Relaxed structures: VRu

In VRu, one Ru atom in 16 was replaced by Mo, Sb or Pb. All runs used one cell of 32 atoms, in which the atoms and the lattice relaxed.

Mo substituting for Ru in VRu (Pm-3m), 1 in 16, relaxed in HSEsol:
{"group": "Fm-3m", "cell": {"a": 11.817}, "sites": [["Mo", "4b", 0, 0, 0.5], ["Ru", "4a", 0, 0, 0], ["Ru", "8c", 0.25, 0.25, 0.25], ["Ru", "24d", 0, 0.25, 0.25], ["Ru", "24e", 0, 0, 0.2365], ["V", "32f", 0.1177, 0.1177, 0.3823], ["V", "32f", 0.1276, 0.1276, 0.1276]]}

Sb substituting for Ru in VRu (Pm-3m), 1 in 16, relaxed in r2SCAN:
{"group": "Fm-3m", "cell": {"a": 12.013}, "sites": [["Ru", "4a", 0, 0, 0], ["Ru", "8c", 0.25, 0.25, 0.25], ["Ru", "24d", 0, 0.25, 0.25], ["Ru", "24e", 0, 0, 0.238], ["Sb", "4b", 0, 0, 0.5], ["V", "32f", 0.1256, 0.1256, 0.3744], ["V", "32f", 0.1272, 0.1272, 0.1272]]}

Sb substituting for Ru in VRu (Pm-3m), 1 in 16, relaxed in PBEsol:
{"group": "Fm-3m", "cell": {"a": 11.948}, "sites": [["Ru", "4a", 0, 0, 0], ["Ru", "8c", 0.25, 0.25, 0.25], ["Ru", "24d", 0, 0.25, 0.25], ["Ru", "24e", 0, 0, 0.2386], ["Sb", "4b", 0, 0, 0.5], ["V", "32f", 0.1257, 0.1257, 0.3743], ["V", "32f", 0.1273, 0.1273, 0.1273]]}

Sb substituting for Ru in VRu (Pm-3m), 1 in 16, relaxed in HSE06:
{"group": "Fm-3m", "cell": {"a": 11.95}, "sites": [["Ru", "4a", 0, 0, 0], ["Ru", "8c", 0.25, 0.25, 0.25], ["Ru", "24d", 0, 0.25, 0.25], ["Ru", "24e", 0, 0, 0.2337], ["Sb", "4b", 0, 0, 0.5], ["V", "32f", 0.1232, 0.1232, 0.3768], ["V", "32f", 0.1278, 0.1278, 0.1278]]}

Sb substituting for Ru in VRu (Pm-3m), 1 in 16, relaxed in HSEsol:
{"group": "Fm-3m", "cell": {"a": 11.866}, "sites": [["Ru", "4a", 0, 0, 0], ["Ru", "8c", 0.25, 0.25, 0.25], ["Ru", "24d", 0, 0.25, 0.25], ["Ru", "24e", 0, 0, 0.2339], ["Sb", "4b", 0, 0, 0.5], ["V", "32f", 0.1231, 0.1231, 0.3769], ["V", "32f", 0.1279, 0.1279, 0.1279]]}

Pb substituting for Ru in VRu (Pm-3m), 1 in 16, relaxed in r2SCAN:
{"group": "Fm-3m", "cell": {"a": 12.037}, "sites": [["Pb", "4b", 0, 0, 0.5], ["Ru", "4a", 0, 0, 0], ["Ru", "8c", 0.25, 0.25, 0.25], ["Ru", "24d", 0, 0.25, 0.25], ["Ru", "24e", 0, 0, 0.242], ["V", "32f", 0.1254, 0.1254, 0.1254], ["V", "32f", 0.1302, 0.1302, 0.3698]]}

Pb substituting for Ru in VRu (Pm-3m), 1 in 16, relaxed in PBEsol:
{"group": "Fm-3m", "cell": {"a": 11.973}, "sites": [["Pb", "4b", 0, 0, 0.5], ["Ru", "4a", 0, 0, 0], ["Ru", "8c", 0.25, 0.25, 0.25], ["Ru", "24d", 0, 0.25, 0.25], ["Ru", "24e", 0, 0, 0.2424], ["V", "32f", 0.1255, 0.1255, 0.1255], ["V", "32f", 0.1303, 0.1303, 0.3697]]}

Pb substituting for Ru in VRu (Pm-3m), 1 in 16, relaxed in HSEsol:
{"group": "Fm-3m", "cell": {"a": 11.892}, "sites": [["Pb", "4b", 0, 0, 0.5], ["Ru", "4a", 0, 0, 0], ["Ru", "8c", 0.25, 0.25, 0.25], ["Ru", "24d", 0, 0.25, 0.25], ["Ru", "24e", 0, 0, 0.235], ["V", "32f", 0.127, 0.127, 0.127], ["V", "32f", 0.1274, 0.1274, 0.3726]]}
